Relaxed structures: IrSn2

The amount of Be in IrSn2 was varied, by putting it in place of one Sn atom in cells of 48, 24 and 12 atoms. In each cell the atoms and the lattice relaxed.

IrSn2 (Fm-3m), relaxed in MS-B86bl (VASP):
{"group": "Fm-3m", "cell": {"a": 6.355}, "sites": [["Ir", "4a", 0, 0, 0], ["Sn", "8c", 0.25, 0.25, 0.25]]}

IrSn2 (Fm-3m), relaxed in HISS+SOC (our DFT code):
{"group": "Fm-3m", "cell": {"a": 6.306}, "sites": [["Ir", "4a", 0, 0, 0], ["Sn", "8c", 0.25, 0.25, 0.25]]}

Be substituting for Sn in IrSn2 (Fm-3m), 3.12% Be, relaxed in r2SCAN (our DFT code):
{"group": "I-43m", "cell": {"a": 12.69}, "sites": [["Be", "2a", 0, 0, 0], ["Ir", "8c", 0.1239, 0.1239, 0.1239], ["Ir", "24g", 0.1241, 0.1241, 0.6264], ["Sn", "6b", 0, 0, 0.5], ["Sn", "8c", 0.25, 0.25, 0.75], ["Sn", "12d", 0, 0.25, 0.5], ["Sn", "12e", 0, 0, 0.2414], ["Sn", "24g", 0.0005, 0.2503, 0.2503]]}

Be substituting for Sn in IrSn2 (Fm-3m), 3.12% Be, relaxed in PBEsol (our DFT code):
{"group": "I-43m", "cell": {"a": 12.652}, "sites": [["Be", "2a", 0, 0, 0], ["Ir", "8c", 0.1233, 0.1233, 0.1233], ["Ir", "24g", 0.1242, 0.1242, 0.6261], ["Sn", "6b", 0, 0, 0.5], ["Sn", "8c", 0.2498, 0.2498, 0.2498], ["Sn", "12d", 0, 0.25, 0.5], ["Sn", "12e", 0, 0, 0.242], ["Sn", "24g", 0.0005, 0.2502, 0.2502]]}

Be substituting for Sn in IrSn2 (Fm-3m), 3.12% Be, relaxed in MS-B86bl (VASP):
{"group": "I-43m", "cell": {"a": 12.67}, "sites": [["Be", "2a", 0, 0, 0], ["Ir", "8c", 0.1239, 0.1239, 0.1239], ["Ir", "24g", 0.1241, 0.1241, 0.6264], ["Sn", "6b", 0, 0, 0.5], ["Sn", "8c", 0.2495, 0.2495, 0.7505], ["Sn", "12d", 0, 0.25, 0.5], ["Sn", "12e", 0, 0, 0.2419], ["Sn", "24g", 0.0011, 0.2503, 0.2503]]}

Be substituting for Sn in IrSn2 (Fm-3m), 3.12% Be, relaxed in r2SCAN+SOC (our DFT code):
{"group": "I-43m", "cell": {"a": 12.683}, "sites": [["Be", "2a", 0, 0, 0], ["Ir", "8c", 0.1242, 0.1242, 0.1242], ["Ir", "24g", 0.1242, 0.1242, 0.6262], ["Sn", "6b", 0, 0, 0.5], ["Sn", "8c", 0.2498, 0.2498, 0.7502], ["Sn", "12d", 0, 0.25, 0.5], ["Sn", "12e", 0, 0, 0.2413], ["Sn", "24g", 0.0007, 0.2502, 0.2502]]}

Be substituting for Sn in IrSn2 (Fm-3m), 6.25% Be, relaxed in r2SCAN (our DFT code):
{"group": "F-43m", "cell": {"a": 12.646}, "sites": [["Be", "4a", 0, 0, 0], ["Ir", "16e", 0.1239, 0.1239, 0.1239], ["Ir", "16e", 0.1245, 0.1245, 0.6245], ["Sn", "4b", 0, 0, 0.5], ["Sn", "4c", 0.25, 0.25, 0.25], ["Sn", "4d", 0.25, 0.25, 0.75], ["Sn", "24f", 0, 0, 0.2426], ["Sn", "24g", 0.0003, 0.25, 0.75]]}

Be substituting for Sn in IrSn2 (Fm-3m), 6.25% Be, relaxed in PBEsol (our DFT code):
{"group": "F-43m", "cell": {"a": 12.607}, "sites": [["Be", "4a", 0, 0, 0], ["Ir", "16e", 0.1235, 0.1235, 0.1235], ["Ir", "16e", 0.1243, 0.1243, 0.6243], ["Sn", "4b", 0, 0, 0.5], ["Sn", "4c", 0.25, 0.25, 0.25], ["Sn", "4d", 0.25, 0.25, 0.75], ["Sn", "24f", 0, 0, 0.2428], ["Sn", "24g", 0.0003, 0.25, 0.75]]}

Be substituting for Sn in IrSn2 (Fm-3m), 6.25% Be, relaxed in MS-B86bl (VASP):
{"group": "F-43m", "cell": {"a": 12.624}, "sites": [["Be", "4a", 0, 0, 0], ["Ir", "16e", 0.1239, 0.1239, 0.1239], ["Ir", "16e", 0.1245, 0.1245, 0.6245], ["Sn", "4b", 0, 0, 0.5], ["Sn", "4c", 0.25, 0.25, 0.25], ["Sn", "4d", 0.25, 0.25, 0.75], ["Sn", "24f", 0, 0, 0.2429], ["Sn", "24g", 0.0003, 0.25, 0.75]]}

Be substituting for Sn in IrSn2 (Fm-3m), 6.25% Be, relaxed in r2SCAN+SOC (our DFT code):
{"group": "F-43m", "cell": {"a": 12.638}, "sites": [["Be", "4a", 0, 0, 0], ["Ir", "16e", 0.124, 0.124, 0.124], ["Ir", "16e", 0.1246, 0.1246, 0.6246], ["Sn", "4b", 0, 0, 0.5], ["Sn", "4c", 0.25, 0.25, 0.25], ["Sn", "4d", 0.25, 0.25, 0.75], ["Sn", "24f", 0, 0, 0.2426], ["Sn", "24g", 0.0003, 0.25, 0.75]]}

Be substituting for Sn in IrSn2 (Fm-3m), 12.5% Be, relaxed in r2SCAN (our DFT code):
{"group": "R3m", "cell": {"a": 8.703, "c": 11.367}, "sites": [["Be", "3a", 0, 0, 0.6811], ["Ir", "3a", 0, 0, 0.0234], ["Ir", "9b", 0.1737, 0.3473, 0.3346], ["Sn", "3a", 0, 0, 0.2571], ["Sn", "9b", 0.17, 0.34, 0.0929], ["Sn", "9b", 0.176, 0.352, 0.5772]]}

Be substituting for Sn in IrSn2 (Fm-3m), 12.5% Be, relaxed in PBEsol (our DFT code):
{"group": "R3m", "cell": {"a": 8.669, "c": 11.346}, "sites": [["Be", "3a", 0, 0, 0.6829], ["Ir", "3a", 0, 0, 0.0229], ["Ir", "9b", 0.1743, 0.3486, 0.3347], ["Sn", "3a", 0, 0, 0.2568], ["Sn", "9b", 0.1704, 0.3407, 0.093], ["Sn", "9b", 0.1766, 0.3532, 0.5767]]}

Be substituting for Sn in IrSn2 (Fm-3m), 12.5% Be, relaxed in LDA (Quantum ESPRESSO):
{"group": "R3m", "cell": {"a": 8.594, "c": 11.276}, "sites": [["Be", "3a", 0, 0, 0.6832], ["Ir", "3a", 0, 0, 0.023], ["Ir", "9b", 0.1746, 0.3493, 0.3348], ["Sn", "3a", 0, 0, 0.2568], ["Sn", "9b", 0.1705, 0.3409, 0.0932], ["Sn", "9b", 0.1768, 0.3537, 0.5762]]}

Be substituting for Sn in IrSn2 (Fm-3m), 12.5% Be, relaxed in MS-B86bl (VASP):
{"group": "R3m", "cell": {"a": 8.716, "c": 11.279}, "sites": [["Be", "3a", 0, 0, 0.687], ["Ir", "3a", 0, 0, 0.0202], ["Ir", "9b", 0.173, 0.3459, 0.3344], ["Sn", "3a", 0, 0, 0.2563], ["Sn", "9b", 0.1694, 0.3387, 0.0915], ["Sn", "9b", 0.1749, 0.3499, 0.5781]]}

Be substituting for Sn in IrSn2 (Fm-3m), 12.5% Be, relaxed in r2SCAN+SOC (our DFT code):
{"group": "R3m", "cell": {"a": 8.707, "c": 11.343}, "sites": [["Be", "3a", 0, 0, 0.6818], ["Ir", "3a", 0, 0, 0.0228], ["Ir", "9b", 0.1735, 0.347, 0.3346], ["Sn", "3a", 0, 0, 0.257], ["Sn", "9b", 0.17, 0.3399, 0.0927], ["Sn", "9b", 0.1758, 0.3516, 0.5774]]}

Be substituting for Sn in IrSn2 (Fm-3m), 12.5% Be, relaxed in HSE06 (our DFT code):
{"group": "R3m", "cell": {"a": 8.686, "c": 11.289}, "sites": [["Be", "3a", 0, 0, 0.6822], ["Ir", "3a", 0, 0, 0.0232], ["Ir", "9b", 0.1731, 0.3461, 0.3342], ["Sn", "3a", 0, 0, 0.2571], ["Sn", "9b", 0.1699, 0.3398, 0.0926], ["Sn", "9b", 0.1756, 0.3512, 0.5776]]}

Be substituting for Sn in IrSn2 (Fm-3m), 12.5% Be, relaxed in HISS+SOC (our DFT code):
{"group": "R3m", "cell": {"a": 8.726, "c": 11.015}, "sites": [["Be", "3a", 0, 0, 0.686], ["Ir", "3a", 0, 0, 0.0201], ["Ir", "9b", 0.1714, 0.3428, 0.3338], ["Sn", "3a", 0, 0, 0.2579], ["Sn", "9b", 0.169, 0.338, 0.0891], ["Sn", "9b", 0.1725, 0.345, 0.5809]]}
